Ta2Nb3P5 (Amm2)

Ta2Nb3P5 was modelled from Ta2Nb3N5 (Amm2; itself made from NbN by substitution) by replacing N by P.

Structure relaxed by PBE in the program Quantum ESPRESSO. Relaxed separately: the machine-learned potential PET-OMAD-S.

Computing times, on virtual CPUs of a shared server
Method | k-points | One run
PBE (Quantum ESPRESSO) | 10×6×6 | 3.9 min on 8 CPUs
r2SCAN (VASP) | 10×6×6 | not given
PET-OMAD-S | n/a | under 1 s on 1 CPU
One run is the wall time to compute the 10-atom cell from scratch, at fixed geometry with those k-points, plus any analysis of its bands, orbitals and charges, which differs between methods.

The density of states is a broadened average over interpolated bands, and can be 20% or more from the value at the Fermi level itself. The formation energy's elemental references include orthorhombic P.

The crystal is orthorhombic, Amm2 (No. 38), with a = 3.336 Å, b = 16.635 Å, c = 5.758 Å. Its sites are P 4d (0, 0.1001, 0.233), 4d (0, 0.3002, 0.233), 2a (0, 0, 0.734); Nb 2b (1/2, 0, 0.068), 4e (1/2, 0.2001, 0.067); Ta 4e (1/2, 0.4002, 0.066).

Method | Formation energy (eV/atom) | Volume per atom (Å³) | Bulk modulus (GPa) | Density of states at E_F (states/eV per atom)
PBE | −1.000 | 15.98 | n/a | 0.20
PET-OMAD-S | −1.066 | 15.50 | 184 | n/a

It has no band gap in PBE, and the states at the Fermi level are mainly Nb d and Ta d.

At 0 K, PET-OMAD-S finds no imaginary vibration in a supercell of 40 atoms.